Relaxed structures: CaInGaF6

One point defect at a time was put into CaInGaF6: H interstitial; Li interstitial. The perfect cell has 27 atoms. Its lattice was held, and the atoms relaxed.

CaInGaF6 (P312), relaxed in HSE06:
{"group": "P312", "cell": {"a": 5.69, "c": 5.826}, "sites": [["Ca", "1a", 0, 0, 0], ["F", "6l", 0.3794, 0.0676, 0.8158], ["Ga", "1e", "2/3", "1/3", 0], ["In", "1d", "1/3", "2/3", 0.5]]}

CaInGaF6 (P312), relaxed in r2SCAN:
{"group": "P312", "cell": {"a": 5.667, "c": 5.632}, "sites": [["Ca", "1a", 0, 0, 0], ["F", "6l", 0.3794, 0.0661, 0.8097], ["Ga", "1e", "2/3", "1/3", 0], ["In", "1d", "1/3", "2/3", 0.5]]}

CaInGaF6 (P312), relaxed in r2SCAN+rVV10:
{"group": "P312", "cell": {"a": 5.659, "c": 5.487}, "sites": [["Ca", "1a", 0, 0, 0], ["F", "6l", 0.3791, 0.0665, 0.8049], ["Ga", "1e", "2/3", "1/3", 0], ["In", "1d", "1/3", "2/3", 0.5]]}

A neutral H interstitial in CaInGaF6 (P312), 27-atom cell, spin-polarized, relaxed in HSE06:
28
Lattice="5.69 0 5.8256 -2.845 4.9277 5.8256 -2.845 -4.9277 5.8256" pbc="T T T"
Ca 0.102 -0.165 0.605
F 0.176 0.908 2.65
F -0.59 -1.825 4.405
F 2.345 0.239 4.476
F -1.514 1.811 4.727
Ca 0.081 0.283 4.987
Ga 0.111 -2.982 5.715
F 1.343 1.708 6.356
F 0.841 -1.412 6.462
F -1.96 0.024 6.525
H -1.371 -2.587 6.782
F 3.581 0.264 6.959
F -2.149 2.741 7.162
In -2.644 -1.843 7.891
In 2.51 -1.771 8.584
In 0.372 3.045 9.025
F -0.139 -1.917 10.387
F 1.745 0.508 10.507
F -1.213 1.513 10.466
F 1.975 -3.563 10.844
F 1.894 3.126 11.046
F -3.737 0.441 11.111
Ga 0.226 -3.41 11.494
Ca -0.091 -0.075 11.688
Ga 2.757 1.556 11.745
F 1.022 -1.92 12.726
F -1.811 0.893 12.852
F 1.304 1.187 12.916

A neutral H interstitial in CaInGaF6 (P312), 27-atom cell, spin-polarized, relaxed in PBEsol:
28
Lattice="5.6592 0 5.6063 -2.8296 4.901 5.6063 -2.8296 -4.901 5.6063" pbc="T T T"
Ca 0.042 -0.179 0.469
F 0.245 0.658 2.561
F -0.614 -1.85 4.247
F 2.334 0.277 4.347
F -1.353 1.878 4.275
Ca 0.099 0.199 4.873
Ga 0.087 -3.002 5.578
F -1.818 0.114 6.142
F 0.868 -1.446 6.324
F 1.247 1.648 6.276
H -1.377 -2.525 6.673
F 3.564 0.26 6.786
F -1.992 2.768 6.75
In -2.801 -2.067 7.894
In 2.568 -1.717 8.342
In 0.174 3.059 8.479
F -0.292 -1.858 10.043
F 1.805 0.459 9.96
F -1.223 1.51 10.06
F 1.976 3.115 10.401
F 1.933 -3.38 10.508
F -3.745 0.417 10.657
Ga 2.84 1.571 11.128
Ga 0.157 -3.33 11.162
Ca -0.028 0.008 11.248
F 0.85 -1.882 12.412
F -1.799 0.799 12.441
F 1.393 1.292 12.354

A neutral H interstitial in CaInGaF6 (P312), 27-atom cell, spin-polarized, relaxed in r2SCAN:
28
Lattice="5.6666 0 5.6321 -2.8333 4.9074 5.6321 -2.8333 -4.9074 5.6321" pbc="T T T"
Ca 0.116 -0.195 0.587
F 0.164 0.935 2.574
F -0.549 -1.796 4.245
F 2.32 0.19 4.267
F -1.587 1.842 4.555
Ca 0.05 0.326 4.837
Ga 0.114 -2.919 5.596
F 1.382 1.838 6.032
F 0.857 -1.32 6.311
F -1.954 -0.011 6.294
H -1.321 -2.558 6.596
F 3.572 0.301 6.717
F -2.205 2.68 6.998
In -2.632 -1.789 7.671
In 2.502 -1.782 8.291
In 0.325 3.01 8.757
F -0.021 -1.923 9.866
F 1.661 0.502 10.127
F -1.183 1.554 10.146
F 2.014 -3.643 10.355
F -3.639 0.415 10.794
F 1.753 3.083 10.753
Ga 0.275 -3.406 11.011
Ca -0.166 -0.145 11.311
Ga 2.671 1.512 11.379
F 1.097 -1.928 12.227
F -1.753 0.987 12.543
F 1.28 1.034 12.574

A neutral H interstitial in CaInGaF6 (P312), 27-atom cell, spin-polarized, relaxed in r2SCAN+rVV10:
28
Lattice="5.6585 0 5.4868 -2.8293 4.9004 5.4868 -2.8293 -4.9004 5.4868" pbc="T T T"
Ca 0.119 -0.207 0.554
F 0.165 0.938 2.513
F -0.526 -1.781 4.113
F 2.299 0.178 4.135
F -1.605 1.859 4.421
Ca 0.039 0.334 4.743
Ga 0.116 -2.911 5.467
F 1.393 1.883 5.861
F -1.94 -0.01 6.147
F 0.86 -1.31 6.19
H -1.321 -2.548 6.438
F 3.57 0.319 6.555
F -2.209 2.668 6.856
In -2.628 -1.778 7.522
In 2.539 -1.75 8.098
In 0.297 3.009 8.488
F -0.008 -1.92 9.54
F 1.648 0.488 9.845
F -1.171 1.558 9.874
F 2.013 -3.669 10.021
F -3.618 0.408 10.495
F 1.706 3.061 10.499
Ga 0.284 -3.398 10.691
Ca -0.184 -0.164 11.028
Ga 2.649 1.5 11.099
F 1.123 -1.927 11.893
F -1.755 0.984 12.264
F 1.283 0.983 12.301

A neutral Li interstitial in CaInGaF6 (P312), 27-atom cell, spin-polarized, relaxed in HSE06:
28
Lattice="5.69 0 5.8256 -2.845 4.9277 5.8256 -2.845 -4.9277 5.8256" pbc="T T T"
F -0.701 -1.595 5.09
F -0.944 1.442 5.228
Ca 5.55 0.048 5.783
F 1.997 0.509 5.785
Ga -2.724 1.591 5.931
F -1.47 -3.552 6.882
F 0.965 -2.304 6.866
Ca 0.022 -0.228 6.859
F -2.273 3.127 7.042
F -2.106 0.387 7.223
Li 2.594 1.568 7.279
F 4.365 0.901 7.586
F 0.876 1.493 8.061
In -0.268 3.455 8.631
In 3.35 -1.941 8.881
In -2.874 -2.68 8.954
F -0.024 -1.217 9.232
F 1.359 -3.657 10.166
Ga -0.409 -3.04 10.213
F -1.408 1.766 10.16
F -4.131 0.829 10.259
F 2.505 2.987 10.532
F 2.309 0.259 10.59
Ca 0.065 0.212 10.981
Ga -2.867 1.64 11.434
F -0.053 -1.968 11.763
F -2.044 0.031 11.906
F 1.181 1.58 12.442

A neutral Li interstitial in CaInGaF6 (P312), 27-atom cell, spin-polarized, relaxed in PBEsol:
28
Lattice="5.6592 0 5.6063 -2.8296 4.901 5.6063 -2.8296 -4.901 5.6063" pbc="T T T"
F -0.725 -1.574 4.865
F -0.88 1.398 5.038
Ca 5.513 0.026 5.558
F 2.03 0.472 5.652
Ga -2.687 1.563 5.695
F 0.986 -2.317 6.604
Ca 0.027 -0.237 6.627
F -1.481 -3.553 6.659
F -2.236 3.108 6.816
F -2.118 0.333 6.986
Li 2.571 1.595 7.148
F 4.36 0.897 7.361
F 0.805 1.506 7.851
In -0.313 3.489 8.331
In 3.258 -1.896 8.54
In -2.827 -2.619 8.61
F -0.032 -1.179 8.82
F -1.417 1.756 9.689
F 1.4 -3.617 9.761
Ga -0.404 -3.056 9.843
F -4.154 0.824 9.8
F 2.59 2.96 10.043
F 2.305 0.231 10.125
Ca 0.056 0.227 10.536
Ga -2.87 1.62 10.966
F -0.037 -1.934 11.373
F -2.059 -0.01 11.422
F 1.17 1.622 11.945

A neutral Li interstitial in CaInGaF6 (P312), 27-atom cell, spin-polarized, relaxed in r2SCAN:
28
Lattice="5.6666 0 5.6321 -2.8333 4.9074 5.6321 -2.8333 -4.9074 5.6321" pbc="T T T"
F -0.739 -1.583 4.89
F -0.874 1.375 5.045
Ca 5.486 0.015 5.588
F 2.059 0.503 5.713
Ga -2.667 1.551 5.72
F 0.981 -2.375 6.589
F -1.489 -3.561 6.66
Ca 0.059 -0.265 6.662
F -2.2 3.094 6.828
F -2.086 0.351 7.021
Li 2.579 1.624 7.208
F 4.382 0.934 7.427
F 0.799 1.492 7.925
In -0.336 3.464 8.373
In 3.255 -1.875 8.608
In -2.822 -2.616 8.673
F 0.035 -1.197 8.872
F -1.468 1.761 9.694
F 1.372 -3.581 9.848
F -4.211 0.855 9.823
Ga -0.419 -3.029 9.92
F 2.624 2.935 10.09
F 2.33 0.212 10.199
Ca 0.053 0.257 10.57
Ga -2.907 1.605 10.985
F -0.064 -1.912 11.436
F -2.105 -0.031 11.382
F 1.205 1.634 11.98

A neutral Li interstitial in CaInGaF6 (P312), 27-atom cell, spin-polarized, relaxed in r2SCAN+rVV10:
28
Lattice="5.6585 0 5.4868 -2.8293 4.9004 5.4868 -2.8293 -4.9004 5.4868" pbc="T T T"
F -0.793 -1.599 4.77
F -0.828 1.339 4.91
Ca 5.444 -0.018 5.418
F 2.08 0.517 5.635
Ga -2.627 1.537 5.554
F 0.97 -2.417 6.409
F -1.501 -3.615 6.5
Ca 0.074 -0.281 6.488
F -2.16 3.09 6.64
F -2.077 0.347 6.868
Li 2.578 1.646 7.159
F 4.384 0.927 7.276
F 0.764 1.448 7.844
In -0.331 3.485 8.163
In -2.799 -2.568 8.432
In 3.2 -1.827 8.373
F 0.061 -1.206 8.642
F -1.518 1.781 9.383
F -4.25 0.841 9.511
F 1.365 -3.542 9.599
Ga -0.425 -2.99 9.707
F 2.721 2.894 9.726
F 2.345 0.182 9.92
Ca 0.048 0.312 10.261
Ga -2.94 1.573 10.666
F -2.123 -0.064 11.025
F -0.063 -1.869 11.212
F 1.228 1.71 11.611
